Relaxed structures: RbY2TlSe4

In RbY2TlSe4, every Se atom was replaced by S or Te. Each began in the structure of RbY2TlSe4, and the atoms and the lattice relaxed within its symmetry.

RbY2TlSe4 (P-6m2), relaxed in SCAN+rVV10 (VASP):
{"group": "P-6m2", "cell": {"a": 4.166, "c": 15.626}, "sites": [["Rb", "1a", 0, 0, 0], ["Se", "2g", 0, 0, 0.3555], ["Se", "2h", "1/3", "2/3", 0.1539], ["Tl", "1d", "1/3", "2/3", 0.5], ["Y", "2i", "2/3", "1/3", 0.2549]]}

RbY2TlS4 (P-6m2), relaxed in r2SCAN (VASP):
{"group": "P-6m2", "cell": {"a": 4.036, "c": 15.175}, "sites": [["Rb", "1a", 0, 0, 0], ["S", "2g", 0, 0, 0.3509], ["S", "2h", "1/3", "2/3", 0.1555], ["Tl", "1d", "1/3", "2/3", 0.5], ["Y", "2i", "2/3", "1/3", 0.2535]]}

RbY2TlS4 (P-6m2), relaxed in PBEsol (VASP):
{"group": "P-6m2", "cell": {"a": 3.984, "c": 14.945}, "sites": [["Rb", "1a", 0, 0, 0], ["S", "2g", 0, 0, 0.3529], ["S", "2h", "1/3", "2/3", 0.1552], ["Tl", "1d", "1/3", "2/3", 0.5], ["Y", "2i", "2/3", "1/3", 0.2542]]}

RbY2TlS4 (P-6m2), relaxed in SCAN+rVV10 (VASP):
{"group": "P-6m2", "cell": {"a": 4.018, "c": 15.06}, "sites": [["Rb", "1a", 0, 0, 0], ["S", "2g", 0, 0, 0.3515], ["S", "2h", "1/3", "2/3", 0.1548], ["Tl", "1d", "1/3", "2/3", 0.5], ["Y", "2i", "2/3", "1/3", 0.2535]]}

RbY2TlTe4 (P-6m2), relaxed in PBEsol (VASP):
{"group": "P-6m2", "cell": {"a": 4.391, "c": 16.515}, "sites": [["Rb", "1a", 0, 0, 0], ["Te", "2g", 0, 0, 0.3621], ["Te", "2h", "1/3", "2/3", 0.1531], ["Tl", "1d", "1/3", "2/3", 0.5], ["Y", "2i", "2/3", "1/3", 0.2572]]}

RbY2TlTe4 (P-6m2), relaxed in SCAN+rVV10 (VASP):
{"group": "P-6m2", "cell": {"a": 4.444, "c": 16.653}, "sites": [["Rb", "1a", 0, 0, 0], ["Te", "2g", 0, 0, 0.3607], ["Te", "2h", "1/3", "2/3", 0.1526], ["Tl", "1d", "1/3", "2/3", 0.5], ["Y", "2i", "2/3", "1/3", 0.2563]]}

RbY2TlS4 (P-6m2), held on the lattice of RbY2TlSe4, relaxed in r2SCAN (VASP):
{"group": "P-6m2", "cell": {"a": 4.19, "c": 15.734}, "sites": [["Rb", "1a", 0, 0, 0], ["S", "2g", 0, 0, 0.3466], ["S", "2h", "1/3", "2/3", 0.1605], ["Tl", "1d", "1/3", "2/3", 0.5], ["Y", "2i", "2/3", "1/3", 0.254]]}

RbY2TlS4 (P-6m2), held on the lattice of RbY2TlSe4, relaxed in PBEsol (VASP):
{"group": "P-6m2", "cell": {"a": 4.132, "c": 15.507}, "sites": [["Rb", "1a", 0, 0, 0], ["S", "2g", 0, 0, 0.3487], ["S", "2h", "1/3", "2/3", 0.1607], ["Tl", "1d", "1/3", "2/3", 0.5], ["Y", "2i", "2/3", "1/3", 0.2551]]}

RbY2TlS4 (P-6m2), held on the lattice of RbY2TlSe4, relaxed in SCAN+rVV10 (VASP):
{"group": "P-6m2", "cell": {"a": 4.166, "c": 15.623}, "sites": [["Rb", "1a", 0, 0, 0], ["S", "2g", 0, 0, 0.347], ["S", "2h", "1/3", "2/3", 0.1594], ["Tl", "1d", "1/3", "2/3", 0.5], ["Y", "2i", "2/3", "1/3", 0.2537]]}
